Computed properties of MnIr2Sn (Fm-3m)

MnIr2Sn was derived from MnIr2Ga (Fm-3m) by replacing Ga by Sn.

Method
Structure relaxed by PBEsol in the program VASP. Also run on that structure: the hybrid HSE06 (VASP). Relaxed separately: the machine-learned potential MACE-MPA-0.

Computing times, on virtual CPUs of a shared Intel Xeon server
Method | k-points | One run
PBEsol (VASP) | 11×11×11 | not given
r2SCAN (VASP) | 11×11×11 | not given
MS-PBEl (VASP) | 11×11×11 | not given
HSE06 (VASP) | 10×10×10 | not given
MACE-MPA-0 | n/a | under 1 s on 1 CPU
PBEsol+DMFT (w2dynamics) | 16×16×16 | 4.7 min on 8 CPUs
One run is the wall time to compute the 4-atom cell from scratch, at fixed geometry with those k-points, plus any analysis of its bands, orbitals and charges, which differs between methods. HSE06 (VASP) takes its exact exchange from every second k-point along each axis. DMFT's k-points and times are for primitive cells, which can have fewer atoms, and one run covers its bands and all the iterations of its loop.

A machine-learned potential finds that this structure, once disturbed, distorts and gains at least 51 meV per atom. The formation energy's elemental references include antiferromagnetic fcc Mn. The Fermi velocity is from interpolated bands, which at times puts it 10 to 20% too low. HSE06 tends to make a metal's bands too wide and its moments too large, so a GGA is often nearer to measurement. The density of states is a broadened average over interpolated bands, and can be 20% or more from the value at the Fermi level itself. Bulk MnIr2Sn was computed with parallel spins. At its relaxed geometry under PBEsol, one antiparallel start ends about 25 meV per magnetic atom higher, and no other order was tried.

Structure
data_MnIr2Sn
_symmetry_space_group_name_H-M 'Fm-3m'
_symmetry_Int_Tables_number 225
_cell_length_a 6.252
_cell_length_b 6.252
_cell_length_c 6.252
_cell_angle_alpha 90
_cell_angle_beta 90
_cell_angle_gamma 90
loop_
_atom_site_label
_atom_site_fract_x
_atom_site_fract_y
_atom_site_fract_z
Mn1 0 0 0
Sn1 0 0 0.5
Ir1 0.25 0.25 0.25

Properties
Formation energy (eV/atom): PBEsol gives −0.098, MACE-MPA-0 gives −0.149
Spin moment per atom (μB): PBEsol gives 1.23, HSE06 gives 1.26
Volume per atom (Å³): PBEsol gives 15.27, MACE-MPA-0 gives 15.72
Density of states at E_F (states/eV per atom): PBEsol gives 0.50, HSE06 gives 0.25
Highest phonon at Γ (cm⁻¹): PBEsol gives 212, MACE-MPA-0 gives 199
Mean Fermi velocity (10⁵ m/s): PBEsol gives 3.7

It has no band gap in PBEsol, and the states at the Fermi level are mainly Ir d. It has none in HSE06 either. r2SCAN in the program VASP disagrees on the mean Fermi velocity, giving 5.7 × 10⁵ m/s. Dynamical mean-field theory (PBEsol+DMFT in w2dynamics; U = 6 eV and J = 0.76 eV on Mn d) describes the paramagnet at 600 K. Such results depend on U and J. The paramagnet is a bad metal, in which d electrons of Mn scatter too strongly to form quasiparticles, so it has no mass enhancement. It has unscreened d moments of up to 3.9 μB.

Stability
At 0 K, PBEsol finds it unstable against strain.